Relaxed structures: SiC

One point defect at a time was put into strained SiC: C vacancy; C-on-Si antisite; Li interstitial. The perfect cell has 48 atoms. Its lattice was held, and the atoms relaxed.

SiC (P63mc), under -0.75% of biaxial strain in the (0001) plane, relaxed in r2SCAN:
{"group": "P6_3mc", "cell": {"a": 3.052, "c": 5.055}, "sites": [["C", "2b", "1/3", "2/3", 0.8749], ["Si", "2b", "1/3", "2/3", 0.5001]]}

A neutral C vacancy in SiC (P63mc), under -0.75% of biaxial strain in the (0001) plane, 48-atom cell, spin-polarized, relaxed in r2SCAN:
{"group": "R3", "cell": {"a": 10.573, "c": 15.164}, "sites": [["C", "3a", 0, 0, 0.1243], ["C", "3a", 0, 0, 0.7928], ["C", "9b", 0, 0.6668, 0.2914], ["C", "9b", 0.0001, 0.5003, 0.4582], ["C", "9b", 0.0004, 0.1678, 0.2903], ["C", "9b", 0.0032, 0.5019, 0.1249], ["C", "9b", 0.1663, 0.4995, 0.625], ["C", "9b", 0.1667, 0.0003, 0.6266], ["C", "9b", 0.168, 0.8314, 0.1243], ["Si", "3a", 0, 0, 0.3305], ["Si", "3a", 0, 0, 0.6685], ["Si", "3a", 0, 0, 0.9994], ["Si", "9b", 0.0001, 0.5002, 0.3334], ["Si", "9b", 0.0005, 0.6668, 0.1666], ["Si", "9b", 0.0008, 0.5006, 0.0002], ["Si", "9b", 0.0008, 0.1684, 0.1658], ["Si", "9b", 0.1597, 0.0001, 0.5018], ["Si", "9b", 0.1655, 0.4982, 0.5004], ["Si", "9b", 0.167, 0.3342, 0.9996]]}

A neutral C-on-Si antisite in SiC (P63mc), under -0.75% of biaxial strain in the (0001) plane, 48-atom cell, relaxed in r2SCAN:
{"group": "R3", "cell": {"a": 10.573, "c": 15.164}, "sites": [["C", "3a", 0, 0, 0.1236], ["C", "3a", 0, 0, 0.3331], ["C", "3a", 0, 0, 0.446], ["C", "3a", 0, 0, 0.7917], ["C", "9b", 0.0015, 0.6676, 0.6253], ["C", "9b", 0.0016, 0.5011, 0.7929], ["C", "9b", 0.0026, 0.1704, 0.9582], ["C", "9b", 0.1482, 0.0002, 0.2963], ["C", "9b", 0.1666, 0.3345, 0.7923], ["C", "9b", 0.1666, 0.8329, 0.458], ["C", "9b", 0.1668, 0.4978, 0.29], ["Si", "3a", 0, 0, 0.6664], ["Si", "3a", 0, 0, 0.9994], ["Si", "9b", 0, 0.1632, 0.1687], ["Si", "9b", 0.0001, 0.6673, 0.8337], ["Si", "9b", 0.0004, 0.1676, 0.8332], ["Si", "9b", 0.0048, 0.5042, 0.9999], ["Si", "9b", 0.1654, 0.3333, 0.6667], ["Si", "9b", 0.1659, 0.0004, 0.4969], ["Si", "9b", 0.1676, 0.8296, 0.0012]]}

A neutral Li interstitial in SiC (P63mc), under -0.75% of biaxial strain in the (0001) plane, 48-atom cell, relaxed in r2SCAN:
{"group": "R3", "cell": {"a": 10.573, "c": 15.164}, "sites": [["C", "9b", 0.0002, 0.6623, 0.2898], ["C", "9b", 0.0003, 0.8334, 0.457], ["C", "9b", 0.0004, 0.8331, 0.1247], ["C", "9b", 0.0012, 0.1673, 0.958], ["C", "9b", 0.0018, 0.3336, 0.7916], ["C", "9b", 0.1659, 0.0002, 0.2919], ["C", "9b", 0.1666, 0.499, 0.292], ["C", "9b", 0.1667, 0.166, 0.791], ["Li", "3a", 0, 0, 0.4072], ["Si", "9b", 0.0002, 0.3341, 0.6676], ["Si", "9b", 0.0003, 0.8252, 0.3296], ["Si", "9b", 0.0008, 0.1666, 0.8337], ["Si", "9b", 0.001, 0.8348, 0.6672], ["Si", "9b", 0.0012, 0.6676, 0.4991], ["Si", "9b", 0.1617, 0.4947, 0.1693], ["Si", "9b", 0.166, 0.1647, 0.0003], ["Si", "9b", 0.1663, 0.0005, 0.1669]]}
